Relaxed structures: Sc5In2Al

One point defect at a time was put into Sc5In2Al: Sc vacancy (next to 2 Al, 4 In and 6 Sc); In vacancy; Sc interstitial. The perfect cell has 32 atoms. Its lattice was held, and the atoms relaxed.

Sc5In2Al (I4/mmm), relaxed in PBEsol:
{"group": "I4/mmm", "cell": {"a": 4.451, "c": 17.283}, "sites": [["Al", "2b", 0, 0, 0.5], ["In", "4e", 0, 0, 0.2512], ["Sc", "2a", 0, 0, 0], ["Sc", "8g", 0, 0.5, 0.1262]]}

A neutral Sc vacancy (next to 2 Al, 4 In and 6 Sc) in Sc5In2Al (I4/mmm), 32-atom cell, relaxed in r2SCAN:
31
Lattice="0 -8.8569 0 8.8569 0 0 -2.2142 -2.2142 9.0342" pbc="T T T"
Sc 0.002 -8.836 0.015
Sc 4.426 -8.743 0.04
Sc 4.43 -4.536 0.025
Sc 0 -4.449 0.003
Al 2.227 -2.211 0.027
Al 6.629 -2.212 0.029
Sc 4.429 -2.218 2.237
Sc 2.28 -8.731 2.301
Sc 6.577 -8.729 2.302
Sc 2.298 -4.559 2.292
Sc 6.558 -4.559 2.295
Sc 0 -2.23 2.286
Sc -0.001 -6.626 2.355
In 6.644 -2.231 4.449
In 0.007 -8.875 4.533
In 4.423 -8.845 4.511
In 2.238 -6.63 4.496
In 6.618 -6.628 4.493
In 2.213 -2.229 4.453
In 0.008 -4.413 4.57
In 4.421 -4.435 4.554
Sc 2.222 -8.86 6.695
Sc 6.636 -8.863 6.654
Sc 0.01 -6.652 6.796
Sc 4.42 -6.651 6.777
Sc 2.22 -4.425 6.807
Sc 6.637 -4.423 6.76
Sc 0.011 -2.205 6.772
Sc 4.418 -2.204 6.787
Al -0.089 -8.859 8.944
Al 4.516 -8.857 8.945

A neutral Sc vacancy (next to 2 Al, 4 In and 6 Sc) in Sc5In2Al (I4/mmm), 32-atom cell, relaxed in PBEsol:
31
Lattice="0 -8.9017 0 8.9017 0 0 -2.2254 -2.2254 8.6413" pbc="T T T"
Sc 8.897 -8.871 0
Al 2.235 -2.224 0.028
Al 6.666 -2.219 0.026
Sc 4.457 -8.783 0.06
Sc 4.448 -4.577 0.061
Sc 4.455 -2.226 2.147
Sc 2.243 -8.821 2.168
Sc 6.658 -8.819 2.186
Sc -0.004 -6.668 2.237
Sc 2.246 -4.529 2.179
Sc 6.653 -4.531 2.184
Sc -0.002 -2.233 2.174
In 0.009 -8.918 4.327
In 4.445 -8.857 4.254
In 2.262 -6.665 4.296
In 6.638 -6.661 4.3
In 4.443 -4.486 4.292
In 2.227 -2.239 4.284
In 6.676 -2.242 4.286
In 0.01 -4.436 4.362
Sc 2.244 -8.897 6.405
Sc 6.661 -8.897 6.369
Sc 0.019 -6.686 6.522
Sc 4.434 -6.684 6.512
Sc 2.239 -4.457 6.527
Sc 6.662 -4.456 6.476
Sc 0.017 -2.218 6.499
Sc 4.435 -2.216 6.492
Al -0.085 -8.905 8.576
Al 4.531 -8.905 8.574
Sc -2.222 -6.708 8.637

A neutral In vacancy in Sc5In2Al (I4/mmm), 32-atom cell, relaxed in r2SCAN:
31
Lattice="0 -8.8569 0 8.8569 0 0 -2.2142 -2.2142 9.0342" pbc="T T T"
Sc 4.429 -8.856 0.002
Al 2.212 -6.645 0.011
Al 6.643 -6.644 0.001
Sc 0.001 -4.428 0.002
Sc 4.429 -4.428 0.03
Al 2.213 -2.214 0.001
Sc 2.221 -8.855 2.291
Sc 6.636 -8.854 2.286
Sc 0.002 -6.636 2.291
Sc 4.428 -6.642 2.3
Sc 2.215 -4.429 2.3
Sc 6.643 -4.433 2.29
Sc 0.003 -2.221 2.286
Sc 4.424 -2.214 2.29
In 0.003 -8.853 4.545
In 2.244 -6.613 4.495
In 6.613 -6.612 4.488
In 2.245 -2.244 4.488
In 6.61 -2.247 4.482
In 4.425 -8.853 4.556
In 0.004 -4.432 4.556
Sc 6.645 -8.853 6.732
Sc 6.669 -4.433 6.735
Sc 0.004 -2.212 6.732
Sc 4.424 -2.188 6.735
Sc 2.209 -8.854 6.752
Sc 4.426 -6.67 6.755
Sc 0.003 -6.648 6.752
Sc 2.187 -4.431 6.755
Al 4.429 -4.428 8.973
Sc 6.642 -2.215 9.027

A neutral In vacancy in Sc5In2Al (I4/mmm), 32-atom cell, relaxed in PBEsol:
31
Lattice="0 -8.9017 0 8.9017 0 0 -2.2254 -2.2254 8.6413" pbc="T T T"
Al 2.227 -6.674 0.009
Al 6.673 -6.673 0.004
Sc 8.89 -4.441 0.004
Al 2.228 -2.228 0.004
Sc 4.46 -0.011 0.004
Sc 8.891 -0.01 -0.001
Sc 2.241 -8.905 2.178
Sc 6.66 -8.904 2.188
Sc -0.003 -6.661 2.178
Sc 4.454 -6.648 2.184
Sc 2.254 -4.448 2.184
Sc 6.646 -4.45 2.194
Sc 4.452 -2.256 2.194
Sc -0.002 -2.241 2.188
In 0.001 -8.9 4.325
In 4.45 -8.9 4.342
In 2.248 -6.654 4.309
In 6.654 -6.655 4.307
In 0.001 -4.452 4.342
In 2.247 -2.247 4.307
In 6.654 -2.248 4.302
Sc 4.457 -6.695 6.441
Sc 2.206 -4.445 6.441
Sc 6.697 -4.449 6.443
Sc 4.453 -2.205 6.443
Sc 2.229 -8.906 6.473
Sc 6.672 -8.904 6.474
Sc -0.004 -6.673 6.473
Sc -0.002 -2.23 6.474
Sc 2.238 -6.664 8.637
Al 4.449 -4.453 8.591

A neutral Sc interstitial in Sc5In2Al (I4/mmm), 32-atom cell, relaxed in r2SCAN:
33
Lattice="0 -8.8569 0 8.8569 0 0 -2.2142 -2.2142 9.0342" pbc="T T T"
Al 2.199 -6.84 0.015
Al 6.628 -5.587 0.03
Sc 0.304 -4.508 0.03
Al 2.199 -2.41 0.015
Sc 6.628 -2.412 0.014
Sc 4.096 -0.315 0
Sc 4.103 -4.503 0.056
Sc 4.694 -6.888 2.1
Sc -0.291 -6.844 2.084
Sc 0.239 -2.424 2.326
Sc 4.159 -2.354 2.344
Sc 2.196 -8.815 2.427
Sc 6.64 -9.282 2.497
Sc 2.198 -4.878 2.47
Sc 6.611 -4.393 2.514
In 4.394 -4.654 4.441
In -0.002 -9.025 4.485
In 6.636 -6.87 4.464
In -0.006 -4.669 4.52
In 2.188 -2.368 4.545
In 4.404 -9.026 4.599
In 2.187 -6.873 4.578
In 6.648 -2.384 4.623
Sc 4.429 -2.645 6.55
Sc -0.013 -7.079 6.633
Sc 4.401 -6.614 6.564
Sc -0.014 -2.16 6.598
Sc 6.881 -4.685 6.72
Sc 1.946 -4.616 6.737
Sc 2.474 -9.049 6.981
Sc 6.347 -9.007 6.963
Al 4.413 -10.305 9.033
Sc -1.921 -2.533 9.009
